Relaxed structures: TaNb2AsP2

One point defect at a time was put into TaNb2AsP2: Ta vacancy (next to 6 P); As interstitial. The perfect cell has 48 atoms. Its lattice was held, and the atoms relaxed.

A neutral Ta vacancy (next to 6 P) in TaNb2AsP2 (Imm2), 48-atom cell, relaxed in r2SCAN:
47
Lattice="0 6.7371 0 6.7407 -3.3686 0 -1.6852 -1.6843 -17.362" pbc="T T T"
Nb 3.361 -3.369 -17.221
Nb 0.009 0 -17.221
Nb 3.342 0 -17.199
Nb 0.027 3.368 -17.199
P -0.009 -1.681 -15.327
P 3.382 -1.686 -15.327
P -0.01 1.681 -15.326
P 3.381 1.687 -15.327
Ta 5.056 -3.369 -14.447
Ta 1.664 0 -14.418
Ta 1.707 3.369 -14.418
P 3.338 0 -12.574
P 0.034 3.368 -12.573
P 3.408 -3.369 -12.524
P -0.036 0 -12.523
Nb 1.686 -1.685 -11.572
Nb 5.056 -1.656 -11.584
Nb 1.685 1.685 -11.572
Nb 5.057 1.656 -11.584
P 5.056 -3.368 -9.695
P 1.694 0 -9.679
P 5.055 0 -9.673
P 1.677 3.369 -9.678
Nb 3.376 -1.69 -8.733
Nb -0.005 1.678 -8.733
Nb 3.376 1.69 -8.734
Nb -0.005 5.059 -8.733
P 1.685 -1.684 -6.824
P 5.055 -1.686 -6.821
P 1.685 1.684 -6.824
P 5.055 1.686 -6.822
Ta 0 0 -5.903
Ta 3.37 0 -5.902
Ta 0.001 3.368 -5.903
Ta 3.37 3.368 -5.902
As 3.368 -1.684 -3.906
As 0 1.685 -3.905
As 3.372 1.684 -3.906
As 0 5.053 -3.907
Nb 1.683 -0.001 -2.886
Nb 5.057 0.001 -2.888
Nb 1.683 3.369 -2.886
Nb 5.057 3.368 -2.887
As -0.001 -0.025 -0.882
As 3.37 0 -0.902
As -0.001 3.393 -0.883
As 3.37 3.369 -0.902

A neutral Ta vacancy (next to 6 P) in TaNb2AsP2 (Imm2), 48-atom cell, relaxed in PBEsol:
47
Lattice="0 6.7078 0 6.7074 -3.3539 0 -1.6768 -1.677 -17.1144" pbc="T T T"
Nb 3.351 -3.354 -16.972
Nb 0.002 0 -16.973
Nb 3.336 0 -16.96
Nb 0.016 3.354 -16.96
P -0.028 -1.694 -15.092
P 3.384 -1.659 -15.091
P -0.028 1.694 -15.092
P 3.382 1.66 -15.092
Ta 5.031 -3.354 -14.231
Ta 1.643 0 -14.22
Ta 1.712 3.354 -14.221
P 3.335 0 -12.41
P 0.02 3.353 -12.411
P 3.385 -3.354 -12.33
P -0.03 0 -12.33
Nb 1.677 -1.677 -11.416
Nb 5.031 -1.65 -11.425
Nb 5.032 1.649 -11.424
Nb 1.677 1.677 -11.415
P 5.031 -3.354 -9.557
P 1.689 0 -9.542
P 5.03 0 -9.536
P 1.665 3.354 -9.542
Nb 3.357 -1.684 -8.617
Nb -0.004 1.67 -8.617
Nb 3.357 1.684 -8.617
Nb -0.004 5.038 -8.617
P 1.677 -1.677 -6.731
P 5.03 -1.678 -6.728
P 1.677 1.677 -6.73
P 5.031 1.678 -6.729
Ta 0.002 0 -5.825
Ta 3.355 0 -5.825
Ta -0.001 3.354 -5.826
Ta 3.352 3.354 -5.825
As 3.351 -1.677 -3.844
As 0 1.677 -3.843
As 3.356 1.677 -3.844
As 0 5.031 -3.844
Nb 1.676 0 -2.845
Nb 5.03 0.001 -2.846
Nb 1.676 3.354 -2.845
Nb 5.03 3.353 -2.846
As -0.001 -0.023 -0.867
As 3.353 0 -0.876
As 0 3.376 -0.867
As 3.353 3.354 -0.875

A neutral As interstitial in TaNb2AsP2 (Imm2), 48-atom cell, relaxed in r2SCAN:
49
Lattice="0 6.7371 0 6.7407 -3.3686 0 -1.6852 -1.6843 -17.362" pbc="T T T"
Nb 3.346 -3.521 -17.245
Nb -0.038 -0.115 -17.208
Nb 3.345 0.013 -17.245
Nb -0.038 3.346 -17.209
P 5.031 1.616 -16.244
As 3.352 -1.753 -15.299
P -0.063 1.616 -15.285
P 0.222 -1.753 -15.166
P 3.091 1.616 -15.188
Ta 5.051 -3.507 -14.334
Ta 1.623 -0.041 -14.262
Ta 5.051 0.001 -14.334
Ta 1.623 3.272 -14.261
P 3.346 -3.429 -12.42
P -0.046 -0.055 -12.397
P 3.345 -0.077 -12.42
P -0.046 3.287 -12.397
Nb 1.647 -1.753 -11.518
Nb 5.015 -1.753 -11.504
Nb 1.658 1.616 -11.516
Nb 5.021 1.616 -11.534
P 5.02 -3.439 -9.622
P 1.65 -0.069 -9.624
P 5.018 -0.067 -9.623
P 1.652 3.3 -9.624
Nb 3.336 -1.753 -8.715
Nb -0.037 1.617 -8.714
Nb 3.338 1.616 -8.71
Nb -0.038 4.984 -8.711
P 1.649 -1.754 -6.826
P 5.021 -1.752 -6.826
P 1.649 1.617 -6.827
P 5.021 1.615 -6.824
Ta -0.034 -0.069 -5.925
Ta 3.329 -0.068 -5.935
Ta -0.035 3.3 -5.931
Ta 3.341 3.3 -5.935
As 3.336 -1.754 -3.961
As -0.036 1.626 -3.952
As 3.335 1.616 -3.962
As -0.036 4.973 -3.953
Nb 1.701 -0.069 -2.991
Nb 4.975 3.3 -2.99
Nb 5.019 -0.069 -2.905
Nb 1.647 3.3 -2.911
As -0.023 -0.07 -1.224
As 3.342 -0.07 -0.927
As -0.036 3.3 -0.897
As 3.319 3.3 -0.94

A neutral As interstitial in TaNb2AsP2 (Imm2), 48-atom cell, relaxed in PBEsol:
49
Lattice="0 6.7078 0 6.7074 -3.3539 0 -1.6768 -1.677 -17.1144" pbc="T T T"
Nb 3.329 -3.503 -16.997
Nb -0.036 -0.111 -16.96
Nb 3.328 0.01 -16.997
Nb -0.037 3.329 -16.961
P 5.008 1.608 -16.018
As 3.329 -1.746 -15.076
P -0.061 1.609 -15.065
P 3.076 1.608 -14.965
P 0.224 -1.745 -14.944
Ta 5.025 -3.488 -14.133
Ta 1.614 -0.039 -14.058
Ta 5.024 -0.002 -14.133
Ta 1.614 3.255 -14.058
P 3.328 -3.415 -12.231
P -0.046 -0.055 -12.207
P 3.328 -0.076 -12.231
P -0.046 3.273 -12.207
Nb 1.639 -1.746 -11.357
Nb 1.648 1.609 -11.353
Nb 4.995 1.608 -11.369
Nb 4.989 -1.745 -11.346
P 4.995 -3.423 -9.481
P 1.642 -0.069 -9.481
P 4.994 -0.067 -9.481
P 1.643 3.286 -9.481
Nb 3.319 -1.745 -8.6
Nb -0.036 1.61 -8.599
Nb 3.321 1.609 -8.595
Nb -0.038 4.962 -8.595
P 1.641 -1.746 -6.731
P 4.997 -1.744 -6.732
P 1.641 1.61 -6.732
P 4.997 1.607 -6.729
Ta 3.313 -0.068 -5.859
Ta -0.035 3.286 -5.852
Ta 3.324 3.285 -5.86
Ta -0.034 -0.069 -5.848
As 3.32 -1.747 -3.905
As -0.035 1.618 -3.891
As 3.32 1.61 -3.905
As -0.035 4.953 -3.891
Nb 1.699 -0.069 -2.954
Nb 4.946 3.286 -2.952
Nb 4.995 -0.069 -2.864
Nb 1.639 3.285 -2.869
As -0.022 -0.069 -1.217
As 3.329 -0.07 -0.909
As -0.035 3.286 -0.879
As 3.3 3.286 -0.923
